Relaxed structures: Ta3Nb2Au

One point defect at a time was put into Ta3Nb2Au: Ta vacancy (next to 4 Au, 4 Nb and 6 Ta); He interstitial. The perfect cell has 24 atoms. Its lattice was held, and the atoms relaxed.

Ta3Nb2Au (P4/mmm), relaxed in PBEsol:
{"group": "P4/mmm", "cell": {"a": 3.333, "c": 9.448}, "sites": [["Au", "1d", 0.5, 0.5, 0.5], ["Nb", "2h", 0.5, 0.5, 0.1709], ["Ta", "1a", 0, 0, 0], ["Ta", "2g", 0, 0, 0.3297]]}

A neutral Ta vacancy (next to 4 Au, 4 Nb and 6 Ta) in Ta3Nb2Au (P4/mmm), 24-atom cell, relaxed in r2SCAN:
{"group": "I4mm", "cell": {"a": 6.707, "c": 19.074}, "sites": [["Au", "8c", 0.2324, 0.2324, 0.2472], ["Nb", "8c", 0.2477, 0.2477, 0.0876], ["Nb", "8c", 0.2498, 0.2498, 0.915], ["Ta", "2a", 0, 0, 0.3378], ["Ta", "2a", 0, 0, 0.4988], ["Ta", "2a", 0, 0, 0.6624], ["Ta", "2a", 0, 0, 0.8274], ["Ta", "2a", 0, 0, 0.9983], ["Ta", "4b", 0, 0.5, 0.0025], ["Ta", "4b", 0, 0.5, 0.1682], ["Ta", "4b", 0, 0.5, 0.3351]]}

A neutral Ta vacancy (next to 4 Au, 4 Nb and 6 Ta) in Ta3Nb2Au (P4/mmm), 24-atom cell, relaxed in PBEsol:
{"group": "I4mm", "cell": {"a": 6.666, "c": 18.896}, "sites": [["Au", "8c", 0.2317, 0.2317, 0.247], ["Nb", "8c", 0.2481, 0.2481, 0.0875], ["Nb", "8c", 0.2496, 0.2496, 0.9152], ["Ta", "2a", 0, 0, 0.3384], ["Ta", "2a", 0, 0, 0.4993], ["Ta", "2a", 0, 0, 0.6637], ["Ta", "2a", 0, 0, 0.8268], ["Ta", "2a", 0, 0, 0.9982], ["Ta", "4b", 0, 0.5, 0.0024], ["Ta", "4b", 0, 0.5, 0.1677], ["Ta", "4b", 0, 0.5, 0.3349]]}

A neutral He interstitial in Ta3Nb2Au (P4/mmm), 24-atom cell, relaxed in r2SCAN:
25
Lattice="0 6.7074 0 -6.7074 0 0 3.3537 3.3537 9.537" pbc="T T T"
Nb -5.014 4.993 1.543
Nb -1.679 5.002 1.539
Nb -5.038 1.65 1.572
Nb -1.654 1.641 1.566
Ta -3.343 6.631 2.894
Ta -0.021 3.415 3.034
Ta -3.332 3.277 3.06
Ta 0.027 6.639 3.102
Au -1.478 1.753 4.703
Au 1.444 1.869 4.703
Au -4.92 4.944 4.703
Au -1.792 5.027 4.703
He -3.476 7.225 4.703
Ta -3.332 3.277 6.347
Ta 0.027 6.639 6.305
Ta -0.021 3.415 6.373
Ta -3.343 6.631 6.512
Nb -1.654 8.349 7.84
Nb 1.669 8.357 7.834
Nb -1.679 5.002 7.867
Nb 1.693 4.993 7.864
Ta 0.003 3.334 9.456
Ta -3.351 6.687 9.488
Ta 0.01 6.669 9.46
Ta -3.343 10.023 9.484

A neutral He interstitial in Ta3Nb2Au (P4/mmm), 24-atom cell, relaxed in PBEsol:
25
Lattice="0 6.6658 0 -6.6658 0 0 3.3329 3.3329 9.4481" pbc="T T T"
Nb -4.985 4.962 1.526
Nb -1.673 4.968 1.524
Nb -5.014 1.638 1.556
Nb -1.643 1.633 1.552
Ta -3.328 6.599 2.875
Ta -3.319 3.249 3.034
Ta -0.014 3.403 3.01
Ta 0.017 6.591 3.073
Au -1.459 1.752 4.659
Au 1.438 1.824 4.659
Au -4.878 4.936 4.659
Au -1.788 4.983 4.659
He -3.404 7.2 4.659
Ta 0.017 6.591 6.246
Ta -3.319 3.249 6.285
Ta -0.014 3.403 6.309
Ta -3.328 6.599 6.444
Nb -1.673 4.968 7.795
Nb 1.681 4.962 7.793
Nb -1.643 8.298 7.767
Nb 1.652 8.304 7.763
Ta 0.002 3.312 9.368
Ta -3.331 6.644 9.399
Ta 0.006 6.625 9.372
Ta -3.327 9.958 9.395
